Relaxed structures: RuRhPt2Al4

In RuRhPt2Al4, one Ru atom in 4 was replaced by Mn or Au. All runs used one cell of 32 atoms, in which the atoms and the lattice relaxed.

RuRhPt2Al4 (P4mm), relaxed in BEEF-vdW (VASP):
{"group": "P4mm", "cell": {"a": 3.103, "c": 11.787}, "sites": [["Al", "1a", 0, 0, 0.0104], ["Al", "1a", 0, 0, 0.245], ["Al", "1a", 0, 0, 0.4937], ["Al", "1a", 0, 0, 0.7507], ["Pt", "1b", 0.5, 0.5, 0.6252], ["Pt", "1b", 0.5, 0.5, 0.8733], ["Rh", "1b", 0.5, 0.5, 0.3768], ["Ru", "1b", 0.5, 0.5, 0.1249]]}

Mn substituting for Ru in RuRhPt2Al4 (P4mm), 1 in 4, spin-polarized, relaxed in r2SCAN (our DFT code):
{"group": "I4mm", "cell": {"a": 6.174, "c": 23.243}, "sites": [["Al", "8c", 0.2418, 0.2418, 0.8744], ["Al", "8c", 0.2438, 0.2438, 0.753], ["Al", "8c", 0.248, 0.248, 0.4974], ["Al", "8c", 0.248, 0.248, 0.125], ["Mn", "2a", 0, 0, 0.3139], ["Pt", "2a", 0, 0, 0.0638], ["Pt", "2a", 0, 0, 0.1917], ["Pt", "2a", 0, 0, 0.5615], ["Pt", "2a", 0, 0, 0.685], ["Pt", "4b", 0, 0.5, 0.0625], ["Pt", "4b", 0, 0.5, 0.186], ["Rh", "2a", 0, 0, 0.4343], ["Rh", "2a", 0, 0, 0.9401], ["Rh", "4b", 0, 0.5, 0.4386], ["Ru", "2a", 0, 0, 0.8122], ["Ru", "4b", 0, 0.5, 0.3121]]}

Mn substituting for Ru in RuRhPt2Al4 (P4mm), 1 in 4, spin-polarized, relaxed in PBEsol (our DFT code):
{"group": "I4mm", "cell": {"a": 6.124, "c": 23.278}, "sites": [["Al", "8c", 0.2492, 0.2492, 0.2551], ["Al", "8c", 0.2495, 0.2495, 0.3725], ["Al", "8c", 0.2498, 0.2498, 0.1255], ["Al", "8c", 0.2499, 0.2499, 0.4967], ["Mn", "2a", 0, 0, 0.3125], ["Pt", "2a", 0, 0, 0.0631], ["Pt", "2a", 0, 0, 0.1886], ["Pt", "2a", 0, 0, 0.5623], ["Pt", "2a", 0, 0, 0.6867], ["Pt", "4b", 0, 0.5, 0.0624], ["Pt", "4b", 0, 0.5, 0.1865], ["Rh", "2a", 0, 0, 0.4371], ["Rh", "2a", 0, 0, 0.9384], ["Rh", "4b", 0, 0.5, 0.4383], ["Ru", "2a", 0, 0, 0.8124], ["Ru", "4b", 0, 0.5, 0.3125]]}

Mn substituting for Ru in RuRhPt2Al4 (P4mm), 1 in 4, spin-polarized, relaxed in BEEF-vdW (VASP):
{"group": "I4mm", "cell": {"a": 6.201, "c": 23.554}, "sites": [["Al", "8c", 0.2496, 0.2496, 0.8726], ["Al", "8c", 0.2496, 0.2496, 0.1254], ["Al", "8c", 0.2497, 0.2497, 0.4967], ["Al", "8c", 0.2499, 0.2499, 0.2551], ["Mn", "2a", 0, 0, 0.3126], ["Pt", "2a", 0, 0, 0.0634], ["Pt", "2a", 0, 0, 0.1893], ["Pt", "2a", 0, 0, 0.5621], ["Pt", "2a", 0, 0, 0.6866], ["Pt", "4b", 0, 0.5, 0.0624], ["Pt", "4b", 0, 0.5, 0.1864], ["Rh", "2a", 0, 0, 0.4365], ["Rh", "2a", 0, 0, 0.9386], ["Rh", "4b", 0, 0.5, 0.4383], ["Ru", "2a", 0, 0, 0.8124], ["Ru", "4b", 0, 0.5, 0.3125]]}

Au substituting for Ru in RuRhPt2Al4 (P4mm), 1 in 4, relaxed in r2SCAN (our DFT code):
{"group": "I4mm", "cell": {"a": 6.188, "c": 23.288}, "sites": [["Al", "8c", 0.2396, 0.2396, 0.8756], ["Al", "8c", 0.242, 0.242, 0.7519], ["Al", "8c", 0.2479, 0.2479, 0.4977], ["Al", "8c", 0.2483, 0.2483, 0.1246], ["Au", "2a", 0, 0, 0.3139], ["Pt", "2a", 0, 0, 0.0625], ["Pt", "2a", 0, 0, 0.1878], ["Pt", "2a", 0, 0, 0.5619], ["Pt", "2a", 0, 0, 0.6843], ["Pt", "4b", 0, 0.5, 0.063], ["Pt", "4b", 0, 0.5, 0.187], ["Rh", "2a", 0, 0, 0.4367], ["Rh", "2a", 0, 0, 0.9405], ["Rh", "4b", 0, 0.5, 0.4384], ["Ru", "2a", 0, 0, 0.8122], ["Ru", "4b", 0, 0.5, 0.3122]]}

Au substituting for Ru in RuRhPt2Al4 (P4mm), 1 in 4, relaxed in PBEsol (our DFT code):
{"group": "I4mm", "cell": {"a": 6.183, "c": 23.193}, "sites": [["Al", "8c", 0.24, 0.24, 0.8757], ["Al", "8c", 0.2421, 0.2421, 0.7519], ["Al", "8c", 0.248, 0.248, 0.4977], ["Al", "8c", 0.2484, 0.2484, 0.1246], ["Au", "2a", 0, 0, 0.3137], ["Pt", "2a", 0, 0, 0.0627], ["Pt", "2a", 0, 0, 0.1881], ["Pt", "2a", 0, 0, 0.5618], ["Pt", "2a", 0, 0, 0.6842], ["Pt", "4b", 0, 0.5, 0.0629], ["Pt", "4b", 0, 0.5, 0.1869], ["Rh", "2a", 0, 0, 0.4365], ["Rh", "2a", 0, 0, 0.9406], ["Rh", "4b", 0, 0.5, 0.4384], ["Ru", "2a", 0, 0, 0.8122], ["Ru", "4b", 0, 0.5, 0.3122]]}

Au substituting for Ru in RuRhPt2Al4 (P4mm), 1 in 4, relaxed in BEEF-vdW (VASP):
{"group": "I4mm", "cell": {"a": 6.255, "c": 23.514}, "sites": [["Al", "8c", 0.2392, 0.2392, 0.8757], ["Al", "8c", 0.2416, 0.2416, 0.7519], ["Al", "8c", 0.2478, 0.2478, 0.4976], ["Al", "8c", 0.2482, 0.2482, 0.1246], ["Au", "2a", 0, 0, 0.3139], ["Pt", "2a", 0, 0, 0.0625], ["Pt", "2a", 0, 0, 0.188], ["Pt", "2a", 0, 0, 0.5618], ["Pt", "2a", 0, 0, 0.6842], ["Pt", "4b", 0, 0.5, 0.063], ["Pt", "4b", 0, 0.5, 0.187], ["Rh", "2a", 0, 0, 0.4365], ["Rh", "2a", 0, 0, 0.9406], ["Rh", "4b", 0, 0.5, 0.4383], ["Ru", "2a", 0, 0, 0.8122], ["Ru", "4b", 0, 0.5, 0.3121]]}
